Relaxed structures from a DFT study of F on O's site in WO3 (P21/c)

They can include metastable forms and reference structures, such as a clean host or a free molecule. Learned potentials proposed many of the starting structures, and made any amorphous part.

A periodic cell (FO47W16, charge +1), relaxed in r2SCAN:
64
Lattice="0 -10.3897 0 10.5708 0 0.0118 5.0934 -5.1948 7.7434" pbc="T T T"
O 3.993 -6.807 0.06
O 9.299 -6.831 0.081
O 4.02 -1.644 0.059
O 9.277 -1.611 0.065
O 2.397 -10.617 1.603
O 7.693 -10.595 1.702
O 4.989 -10.163 1.689
O 10.299 -10.147 1.727
W 1.288 -9.224 1.658
W 6.528 -9.198 1.666
O 2.449 -5.359 1.689
O 7.652 -5.39 1.697
O 5.027 -4.957 1.705
O 10.319 -5.013 1.694
W 1.253 -3.99 1.66
W 6.474 -3.889 1.681
W 3.928 -11.769 2.215
W 9.226 -11.787 2.21
O 2.765 -7.99 2.185
O 8.095 -7.997 2.181
O 5.481 -7.56 2.172
F 10.77 -7.52 2.23
W 3.929 -6.596 2.206
W 9.034 -6.46 2.16
O 2.813 -2.787 2.188
O 8.098 -2.826 2.177
O 10.776 -2.374 2.18
O 5.509 -2.33 2.227
O 6.502 -9.411 3.819
O 11.81 -9.415 3.805
O 6.515 -4.219 3.83
O 11.793 -4.215 3.825
O 9.164 -11.384 3.915
O 3.848 -11.334 3.908
O 3.885 -6.18 3.91
O 9.135 -6.162 3.884
W 6.463 -9 5.53
W 11.749 -9.004 5.52
O 10.212 -8.008 5.543
O 7.612 -7.608 5.549
W 6.459 -3.802 5.54
W 11.748 -3.805 5.535
O 4.917 -13.194 5.551
O 10.206 -13.207 5.576
O 7.609 -12.806 5.564
O 12.895 -12.802 5.568
O 4.922 -8.01 5.568
O 12.896 -7.618 5.559
O 10.636 -5.404 6.042
W 9.142 -11.604 6.09
W 14.425 -11.608 6.107
O 5.346 -10.594 6.051
O 10.641 -10.586 6.052
O 7.948 -10.228 6.052
O 13.229 -10.23 6.092
W 9.14 -6.416 6.098
W 14.43 -6.408 6.096
O 5.356 -5.391 6.059
O 7.95 -5.036 6.073
O 13.233 -5.036 6.056
O 11.696 -13.983 7.706
O 6.383 -13.938 7.716
O 6.406 -8.776 7.699
O 11.669 -8.742 7.711

A periodic cell (FO47W16, charge +1), relaxed in r2SCAN:
64
Lattice="0 -10.3897 0 10.5708 0 0.0118 5.0934 -5.1948 7.7434" pbc="T T T"
O 3.949 -6.825 0.049
O 9.263 -6.821 0.043
O 3.98 -1.638 0.026
O 9.252 -1.612 0.048
W 1.246 -9.164 1.636
W 1.242 -3.98 1.647
O 2.429 -10.547 1.69
O 7.728 -10.549 1.694
O 5.03 -10.193 1.663
O 10.329 -10.176 1.703
W 6.527 -9.175 1.651
O 2.434 -5.368 1.686
O 7.709 -5.355 1.673
O 5.033 -4.987 1.689
O 10.314 -5.001 1.676
W 6.522 -3.998 1.763
W 3.921 -11.776 2.197
W 9.208 -11.777 2.216
O 8.062 -7.967 2.19
O 5.45 -7.574 2.16
O 10.763 -7.589 2.218
W 3.897 -6.604 2.214
W 9.227 -6.594 2.213
O 2.781 -2.781 2.182
O 8.066 -2.787 2.2
O 5.476 -2.379 2.156
O 10.752 -2.376 2.167
O 2.761 -8 2.252
O 6.486 -9.412 3.816
O 6.502 -4.239 3.796
O 11.774 -4.218 3.823
O 3.895 -11.371 3.903
O 9.176 -11.367 3.923
F 11.78 -9.468 3.907
O 3.895 -6.155 3.914
O 9.154 -6.156 3.91
O 4.912 -13.221 5.541
O 7.582 -12.803 5.535
O 12.88 -12.796 5.544
W 6.449 -8.992 5.521
O 10.208 -8.025 5.545
O 7.598 -7.602 5.536
W 6.461 -3.811 5.531
W 11.733 -3.8 5.528
O 10.184 -13.209 5.568
O 4.903 -8.008 5.558
O 12.873 -7.599 5.566
W 11.747 -8.955 5.829
O 7.94 -10.228 6.042
O 13.226 -10.222 6.017
O 7.953 -5.011 6.044
O 13.242 -5.022 6.045
W 9.126 -11.606 6.085
W 14.431 -11.626 6.076
O 5.341 -10.598 6.05
O 10.634 -10.594 6.09
W 9.13 -6.404 6.068
W 14.439 -6.389 6.087
O 5.378 -5.394 6.078
O 10.638 -5.408 6.051
O 11.691 -13.962 7.687
O 6.407 -13.942 7.679
O 6.405 -8.77 7.682
O 11.699 -8.731 7.694

A periodic cell (FO47W16, charge +1), relaxed in r2SCAN:
64
Lattice="0 -10.3897 0 10.5708 0 0.0118 5.0934 -5.1948 7.7434" pbc="T T T"
O 3.926 -6.848 0.033
O 9.26 -6.799 0.05
O 3.972 -1.616 0.043
O 9.217 -1.648 0.04
W 1.246 -9.167 1.645
O 5.038 -4.999 1.648
O 2.445 -10.538 1.697
O 7.728 -10.546 1.696
O 5.04 -10.184 1.681
O 10.329 -10.193 1.663
W 6.536 -9.168 1.657
O 2.445 -5.35 1.699
O 7.726 -5.35 1.705
O 10.325 -4.993 1.695
W 1.248 -3.972 1.653
W 6.531 -3.976 1.651
W 3.929 -11.773 2.213
W 9.202 -11.779 2.217
O 2.777 -7.966 2.226
O 8.065 -7.967 2.205
O 5.462 -7.563 2.167
O 10.754 -7.579 2.193
W 3.921 -6.577 2.232
W 9.216 -6.58 2.226
O 2.777 -2.77 2.193
O 8.054 -2.78 2.229
O 5.468 -2.384 2.174
O 10.747 -2.375 2.168
O 6.494 -9.401 3.833
O 6.458 -4.257 3.842
O 11.786 -4.202 3.84
O 3.894 -11.362 3.923
O 9.184 -11.347 3.923
O 11.767 -9.446 3.861
O 3.904 -6.159 3.944
O 9.181 -6.169 3.935
O 7.565 -12.778 5.5
W 6.442 -8.976 5.534
F 12.842 -7.582 5.51
W 6.442 -3.836 5.54
W 11.743 -3.785 5.543
O 4.905 -13.223 5.582
O 10.18 -13.215 5.571
O 12.875 -12.766 5.566
W 11.626 -9.203 5.589
O 4.875 -8.015 5.554
O 10.242 -8.016 5.59
O 7.601 -7.598 5.553
O 13.273 -10.156 6.05
O 7.954 -5.002 6.042
O 13.238 -5.037 6.038
W 9.028 -11.679 6.067
W 14.439 -11.599 6.087
O 10.642 -10.658 6.051
O 5.376 -10.604 6.053
O 7.967 -10.213 6.053
W 9.148 -6.397 6.085
W 14.453 -6.387 6.097
O 5.374 -5.41 6.143
O 10.641 -5.389 6.076
O 11.702 -13.955 7.692
O 6.431 -13.931 7.688
O 6.402 -8.768 7.682
O 11.723 -8.755 7.682

A periodic cell (FO119W40, charge +1), relaxed in r2SCAN:
160
Lattice="5.0934 -10.3897 7.7434 -10.3788 -5.1948 -7.7494 5.4774 -10.3897 -7.7316" pbc="T T T"
W -3.608 -14.44 -13.81
O -3.702 -14.575 -11.681
O -1.02 -16.583 -11.579
O -6.314 -11.391 -11.602
W -3.751 -14.198 -9.956
W 1.533 -14.202 -9.953
O 0.019 -18.402 -9.924
O -2.582 -18.012 -9.931
O -5.273 -13.203 -9.911
O 0.007 -13.207 -9.92
O -2.588 -12.809 -9.917
O -4.829 -15.799 -9.452
O -2.232 -15.412 -9.464
O -4.829 -10.609 -9.453
O -7.518 -10.21 -9.474
W -1.066 -21.992 -9.399
O -2.23 -20.604 -9.433
W -1.07 -16.802 -9.414
O 0.456 -15.803 -9.44
W -6.357 -11.601 -9.417
W -1.064 -11.604 -9.401
O -2.231 -10.216 -9.431
O 1.505 -19.173 -7.788
O -3.766 -13.998 -7.796
O 1.483 -13.97 -7.785
O -3.78 -8.784 -7.791
O -1.129 -22.394 -7.676
O -1.13 -17.196 -7.701
O -6.418 -11.987 -7.705
O -1.109 -12.013 -7.691
O 4.17 -12.004 -7.68
O -6.385 -6.829 -7.698
O 2.634 -20.959 -6.054
O -0.057 -20.615 -6.061
W 1.45 -19.59 -6.082
O 5.191 -15.36 -6.05
W -3.837 -14.391 -6.083
W 1.421 -14.356 -6.074
O -2.684 -10.603 -6.067
O 2.595 -10.607 -6.052
O -5.369 -10.174 -6.052
W -3.83 -9.204 -6.086
W 1.453 -9.204 -6.081
O -7.97 -5.431 -6.083
O -5.37 -4.994 -6.065
O -2.688 -15.793 -6.033
O 2.584 -15.776 -6.049
O -0.089 -15.374 -6.044
O -0.088 -10.175 -6.048
O 5.204 -10.166 -6.022
O 2.95 -23.57 -5.558
F 0.389 -23.137 -5.582
W -1.372 -22.039 -5.589
O -2.31 -18.402 -5.581
O 2.973 -18.368 -5.553
O 0.376 -17.98 -5.582
O -2.303 -13.19 -5.565
O 2.982 -13.197 -5.566
O -4.903 -12.763 -5.587
O 0.382 -12.764 -5.555
O 5.67 -12.769 -5.558
O -7.575 -8.007 -5.579
O -2.291 -8.009 -5.562
O 3.006 -8.02 -5.571
O 0.397 -7.569 -5.575
W -1.156 -16.993 -5.541
W 4.067 -16.93 -5.533
W -6.436 -11.785 -5.541
W -1.164 -11.783 -5.533
W 4.131 -11.793 -5.529
O -4.875 -7.586 -5.549
W -6.408 -6.625 -5.548
W -1.148 -6.609 -5.537
O 1.409 -19.805 -3.929
O -3.888 -14.591 -3.92
O 1.404 -14.606 -3.92
O 6.679 -14.606 -3.918
O -3.871 -9.433 -3.926
O 1.4 -9.412 -3.932
O -3.889 -4.214 -3.932
O 4.068 -21.775 -3.825
O -1.214 -16.595 -3.832
O 4.051 -16.546 -3.824
O -6.495 -11.388 -3.829
O -1.226 -11.376 -3.826
O 4.059 -11.385 -3.822
O -1.205 -6.189 -3.832
W 1.348 -19.4 -2.218
W 6.631 -19.391 -2.204
O -0.175 -18.404 -2.184
O 5.108 -18.392 -2.175
O -2.782 -17.999 -2.182
O 2.511 -18.005 -2.182
O 7.797 -18 -2.166
W -3.938 -14.202 -2.207
W 1.346 -14.2 -2.209
W 6.626 -14.204 -2.21
O -5.462 -13.202 -2.16
O -0.177 -13.203 -2.181
O 5.107 -13.202 -2.164
O -2.775 -12.811 -2.171
O 2.507 -12.806 -2.178
W -3.933 -9.008 -2.22
W 1.343 -9.004 -2.224
O -0.18 -8.007 -2.186
O -2.774 -7.616 -2.195
O 2.508 -7.612 -2.193
W 1.338 -3.803 -2.212
O -0.186 -2.803 -2.183
O -2.784 -2.418 -2.179
O 5.55 -20.994 -1.698
O 8.144 -20.6 -1.678
W -1.254 -16.804 -1.666
W 4.023 -16.798 -1.653
O -5.023 -15.8 -1.703
O 0.268 -15.803 -1.7
O 5.551 -15.801 -1.686
O -2.417 -15.413 -1.695
O 2.866 -15.406 -1.687
W -1.257 -11.603 -1.66
W 4.019 -11.597 -1.663
O -5.022 -10.607 -1.694
O 0.268 -10.602 -1.696
O -2.421 -10.215 -1.689
O 2.86 -10.202 -1.693
W -1.26 -6.405 -1.669
O 0.264 -5.404 -1.7
O -2.425 -5.017 -1.702
O 1.287 -8.743 -0.051
O 1.315 -3.588 -0.053
O 6.598 -19.179 -0.045
O -3.969 -13.992 -0.035
O 1.319 -13.983 -0.047
O 6.581 -13.955 -0.035
O -1.305 -12.013 0.05
O -1.32 -6.807 0.042
O 3.97 -17.203 0.057
O 3.951 -11.986 0.052
O 2.418 -15.785 1.699
O 5.003 -15.35 1.688
W 1.256 -14.399 1.66
W 6.393 -14.194 1.691
O 2.372 -10.56 1.698
O -0.269 -10.168 1.69
O 5.001 -10.158 1.697
W 1.179 -9.078 1.665
O 2.404 -5.396 1.7
W 1.254 -3.997 1.656
O 7.631 -15.777 1.753
O 5.44 -12.698 2.147
O 2.778 -13.178 2.188
O 0.178 -12.778 2.168
W -1.348 -11.792 2.2
W 3.782 -11.674 2.193
O 2.789 -7.996 2.165
O 0.177 -7.537 2.167
O 6.468 -14.57 3.811
O 1.21 -9.392 3.814
O 3.832 -11.341 3.913
W 3.829 -11.6 6.086

A periodic cell (FO47W16, charge +1), relaxed in HSE06:
64
Lattice="0 -10.3897 0 10.5708 0 0.0118 5.0934 -5.1948 7.7434" pbc="T T T"
O 9.293 -6.773 0.081
O 3.987 -6.748 0.053
O 4.014 -1.586 0.051
O 9.272 -1.553 0.059
O 2.433 -10.575 1.653
O 5.026 -10.192 1.722
W 1.289 -9.225 1.662
W 6.54 -9.202 1.67
O 2.483 -5.328 1.741
O 7.687 -5.338 1.748
O 5.061 -4.985 1.734
O 10.355 -5.049 1.728
W 1.257 -4.002 1.664
W 6.456 -3.869 1.679
O 7.728 -10.557 1.752
O 10.334 -10.18 1.757
O 2.734 -7.955 2.143
O 8.068 -7.962 2.141
O 5.452 -7.591 2.127
O 2.779 -2.751 2.149
O 8.062 -2.786 2.137
O 10.745 -2.406 2.134
W 3.908 -11.761 2.211
W 9.227 -11.794 2.207
F 10.749 -7.559 2.182
W 3.934 -6.602 2.202
W 9.033 -6.457 2.173
O 5.47 -2.348 2.186
O 6.49 -9.356 3.825
O 11.802 -9.358 3.81
O 6.504 -4.162 3.83
O 11.783 -4.158 3.831
O 3.851 -11.385 3.904
O 9.179 -11.444 3.91
O 3.898 -6.242 3.902
O 9.144 -6.205 3.885
W 6.463 -8.999 5.532
W 11.746 -9 5.522
W 6.459 -3.802 5.535
W 11.748 -3.806 5.539
O 4.954 -13.161 5.592
O 10.244 -13.174 5.621
O 7.646 -12.853 5.606
O 12.934 -12.849 5.612
O 4.959 -7.978 5.614
O 10.247 -7.974 5.58
O 7.649 -7.655 5.593
O 12.933 -7.664 5.602
O 5.309 -10.563 6.018
O 10.605 -10.554 6.016
O 7.913 -10.273 6
O 13.192 -10.272 6.045
O 5.319 -5.359 6.023
O 10.602 -5.371 6.011
O 7.912 -5.076 6.03
O 13.199 -5.081 6.003
W 9.139 -11.602 6.087
W 14.419 -11.604 6.109
W 9.136 -6.409 6.091
W 14.427 -6.406 6.093
O 6.383 -13.996 7.719
O 11.703 -14.045 7.711
O 6.417 -8.84 7.705
O 11.661 -8.789 7.716

A periodic cell (FO47W16, net moment 1 μB), relaxed in HSE06:
64
Lattice="0 -10.3897 0 10.5708 0 0.0118 5.0934 -5.1948 7.7434" pbc="T T T"
O 3.995 -6.753 0.043
O 4.041 -1.605 0.036
O 9.321 -6.782 0.068
O 9.283 -1.544 0.052
O 2.453 -10.576 1.607
W 1.35 -9.18 1.653
W 6.566 -9.125 1.67
O 2.468 -5.346 1.743
O 7.707 -5.325 1.725
W 1.291 -3.928 1.669
W 6.504 -3.829 1.681
O 7.753 -10.531 1.75
O 5.082 -10.25 1.755
O 10.383 -10.203 1.797
O 10.372 -5.075 1.766
O 5.083 -5.039 1.775
O 2.708 -7.956 2.114
O 8.038 -7.929 2.107
O 5.386 -7.662 2.13
O 2.735 -2.739 2.115
O 8.01 -2.735 2.11
O 10.674 -2.458 2.126
W 3.921 -11.702 2.21
W 9.221 -11.712 2.207
F 10.707 -7.621 2.216
W 3.942 -6.506 2.199
W 9.07 -6.4 2.172
O 5.385 -2.434 2.212
O 6.516 -9.355 3.834
O 11.844 -9.379 3.825
O 6.54 -4.18 3.841
O 11.801 -4.156 3.839
O 3.817 -11.38 3.913
O 9.164 -11.44 3.926
O 3.878 -6.245 3.918
O 9.116 -6.197 3.897
W 6.462 -9.01 5.537
W 11.744 -9.012 5.527
O 10.245 -7.983 5.546
W 6.458 -3.811 5.538
W 11.744 -3.815 5.544
O 4.951 -13.171 5.565
O 10.238 -13.183 5.608
O 7.642 -12.851 5.617
O 12.928 -12.849 5.631
O 4.955 -7.988 5.606
O 7.644 -7.654 5.612
O 12.928 -7.666 5.627
O 5.318 -10.576 5.998
O 10.612 -10.566 6.009
O 7.919 -10.27 6.011
O 5.326 -5.372 6.009
O 10.611 -5.384 5.997
O 13.206 -5.077 6.01
W 9.137 -11.612 6.08
W 14.418 -11.612 6.101
O 13.199 -10.271 6.072
W 9.135 -6.419 6.082
W 14.424 -6.415 6.086
O 7.92 -5.075 6.055
O 6.36 -13.993 7.7
O 11.678 -14.043 7.695
O 6.399 -8.849 7.694
O 11.621 -8.792 7.707

A periodic cell (FO47W16, charge +1), relaxed in DD-RSH-CAM:
64
Lattice="0 -10.3897 0 10.5708 0 0.0118 5.0934 -5.1948 7.7434" pbc="T T T"
O 3.985 -6.671 0.044
O 4.01 -1.512 0.044
O 9.29 -6.698 0.076
O 9.27 -1.476 0.051
O 2.484 -10.518 1.713
W 1.296 -9.224 1.667
W 6.543 -9.205 1.676
W 1.263 -4.007 1.669
W 6.46 -3.879 1.676
O 7.773 -10.503 1.812
O 5.074 -10.234 1.773
O 10.382 -10.217 1.804
O 2.529 -5.276 1.801
O 7.745 -5.278 1.809
O 10.409 -5.096 1.779
O 5.112 -5.029 1.779
O 2.688 -7.899 2.089
O 8.029 -7.911 2.085
O 5.407 -7.63 2.075
F 10.695 -7.608 2.12
O 2.735 -2.702 2.095
O 8.018 -2.731 2.082
O 5.423 -2.393 2.128
O 10.699 -2.446 2.082
W 3.905 -11.766 2.209
W 9.225 -11.795 2.201
W 3.931 -6.602 2.196
W 9.04 -6.454 2.175
O 6.485 -9.28 3.833
O 11.797 -9.279 3.815
O 6.5 -4.087 3.836
O 11.778 -4.082 3.84
O 3.856 -11.46 3.899
O 9.187 -11.519 3.901
O 3.905 -6.318 3.894
O 9.152 -6.279 3.88
W 6.467 -8.999 5.538
W 11.749 -8.997 5.526
W 6.462 -3.8 5.538
W 11.752 -3.805 5.545
O 5.003 -13.118 5.641
O 10.297 -7.93 5.629
O 7.696 -7.711 5.65
O 10.295 -13.13 5.673
O 7.692 -12.909 5.662
O 12.981 -12.906 5.67
O 5.01 -7.934 5.667
O 12.979 -7.719 5.659
O 7.863 -10.33 5.94
O 13.149 -5.138 5.944
O 5.254 -10.519 5.972
O 10.551 -10.51 5.964
O 13.143 -10.328 5.987
O 5.265 -5.315 5.971
O 10.547 -5.326 5.964
O 7.862 -5.131 5.973
W 9.134 -11.599 6.081
W 14.413 -11.602 6.106
W 9.129 -6.405 6.088
W 14.421 -6.403 6.089
O 6.379 -14.069 7.724
O 11.701 -14.122 7.721
O 6.419 -8.919 7.714
O 11.656 -8.864 7.72

A periodic cell (FO47W16, net moment 1 μB), relaxed in DD-RSH-CAM:
64
Lattice="0 -10.3897 0 10.5708 0 0.0118 5.0934 -5.1948 7.7434" pbc="T T T"
O 3.995 -6.671 0.033
O 4.043 -1.529 0.029
O 9.283 -1.463 0.042
O 9.321 -6.706 0.06
O 2.503 -10.522 1.666
W 1.354 -9.183 1.658
W 6.568 -9.131 1.675
W 1.294 -3.933 1.673
W 6.507 -3.838 1.679
O 7.797 -10.481 1.81
O 5.134 -10.297 1.809
O 10.433 -10.248 1.843
O 2.507 -5.298 1.802
O 7.755 -5.272 1.785
O 5.131 -5.088 1.821
O 10.419 -5.122 1.819
O 2.66 -7.902 2.061
O 7.997 -7.879 2.052
O 5.337 -7.706 2.074
F 10.647 -7.675 2.149
O 2.691 -2.692 2.063
O 7.966 -2.683 2.055
O 10.626 -2.502 2.07
W 3.925 -11.71 2.208
W 9.22 -11.718 2.203
W 3.944 -6.51 2.195
W 9.076 -6.401 2.175
O 5.334 -2.485 2.155
O 6.509 -9.274 3.844
O 11.839 -9.3 3.83
O 6.534 -4.104 3.849
O 11.792 -4.077 3.849
O 3.823 -11.455 3.907
O 9.172 -11.516 3.915
O 3.887 -6.32 3.908
O 9.121 -6.271 3.892
W 6.465 -9.006 5.544
W 11.749 -9.006 5.531
W 6.463 -3.807 5.543
O 4.999 -13.127 5.614
O 10.294 -7.939 5.596
W 11.748 -3.812 5.55
O 10.287 -13.138 5.665
O 7.687 -12.903 5.674
O 12.973 -12.901 5.689
O 5.004 -7.943 5.662
O 7.689 -7.706 5.671
O 12.973 -7.717 5.683
O 7.872 -10.322 5.949
O 13.158 -5.13 5.949
O 5.266 -10.53 5.952
O 10.56 -10.52 5.955
O 13.152 -10.322 6.014
O 5.274 -5.327 5.957
O 10.558 -5.338 5.951
O 7.873 -5.126 6.001
W 9.133 -11.606 6.074
W 14.414 -11.607 6.096
W 9.131 -6.414 6.078
W 14.42 -6.41 6.08
O 6.355 -14.066 7.707
O 11.68 -14.122 7.706
O 6.401 -8.927 7.704
O 11.62 -8.867 7.713
